Relaxed structures: GaAl2PAs2

In GaAl2PAs2, a fraction x of the Ga atoms was replaced by In. Every composition used one cell of 12 atoms with 2 of these sites, and the atoms and the lattice relaxed.

GaAl2PAs2 (C2/m), relaxed in PBEsol (VASP):
{"group": "C2/m", "cell": {"a": 6.312, "b": 11.299, "c": 3.606, "beta": 124.81}, "sites": [["Al", "4h", 0, 0.1533, 0.5], ["As", "4g", 0, 0.3255, 0], ["Ga", "2d", 0, 0.5, 0.5], ["P", "2a", 0, 0, 0]]}

GaAl2PAs2 (C2/m), relaxed in r2SCAN (VASP):
{"group": "C2/m", "cell": {"a": 6.331, "b": 11.285, "c": 3.628, "beta": 124.84}, "sites": [["Al", "4h", 0, 0.1539, 0.5], ["As", "4g", 0, 0.3259, 0], ["Ga", "2d", 0, 0.5, 0.5], ["P", "2a", 0, 0, 0]]}

InAl2PAs2 (C2/m), relaxed in PBEsol (VASP):
{"group": "C2/m", "cell": {"a": 6.441, "b": 11.618, "c": 3.671, "beta": 124.68}, "sites": [["Al", "4h", 0, 0.1523, 0.5], ["As", "4g", 0, 0.3151, 0], ["In", "2d", 0, 0.5, 0.5], ["P", "2a", 0, 0, 0]]}
